Trigonal Hf3TiS8 from first principles

The starting structure is a calculated one from the Alexandria database (agm006021599).

How was it computed?
Structure relaxed by HSE06+D3 in the program VASP. Also run on that structure: r2SCAN+SOC (our DFT code). Relaxed separately: r2SCAN+D3(BJ) (our DFT code).

Computing times, on virtual CPUs of a shared AMD EPYC server
Method | k-points | One run
HSE06+D3 (VASP) | 2×2×2 | not given
r2SCAN+D3(BJ) (our DFT code) | 4×4×4 | 35 s on 1 CPU
r2SCAN+SOC (our DFT code) | 4×4×4 | 45 s on 4 CPUs
TASK (VASP) | 4×4×4 | not given
HSEsol+SOC (our DFT code) | 2×2×2 | 2.4 min on 2 CPUs
One run is the wall time to compute the 12-atom cell from scratch, at fixed geometry with those k-points, plus any analysis of its bands, orbitals and charges, which differs between methods. Semilocal runs correct the energies, forces and stresses of HSE06+D3 (VASP) for a coarse k-mesh, and a single run's time leaves them out.

The formation energy's elemental references include the S8 molecule. HSE06+D3 (VASP): In tests on layered crystals, this functional mostly had a layer's own lattice within 1%, but put the layers 2 to 3% too far apart. The HSE06+D3 k-mesh is coarse, which can put its gap about 0.05 eV off.

Where are the atoms?
{"space_group": "R-3m (No. 166, hexagonal axes)", "abc_angstrom": [7.129, 7.129, 18.296], "angles": [90, 90, 120], "sites": [["S", "6c", 0, 0, 0.2541], ["S", "18h", 0.1612, 0.3223, 0.0773], ["Ti", "3a", 0, 0, 0], ["Hf", "9e", 0, 0.5, 0]]}

What does the calculation predict?
Property | Method and value
Band gap (eV) | HSE06+D3 gives 1.41, r2SCAN+D3(BJ) gives 0.85, r2SCAN+SOC gives 0.81
Formation energy (eV/atom) | r2SCAN+D3(BJ) gives −1.795
Volume per atom (Å³) | HSE06+D3 gives 22.37, r2SCAN+D3(BJ) gives 22.10
Harmonic-mean electron mass (m_e) | r2SCAN+D3(BJ) gives 0.624, r2SCAN+SOC gives 0.618

In HSE06+D3 the valence edge is mainly S p; the conduction edge is mainly Ti d and Hf d. Local-orbital LDA in the program GPAW disagrees on the band gap, giving 0.43 eV.

What is known of its stability?
At 0 K, rVV10 in our DFT code finds a vibration that is very soft or unstable, though rVV10 in the program VASP finds no imaginary vibration at the zone centre.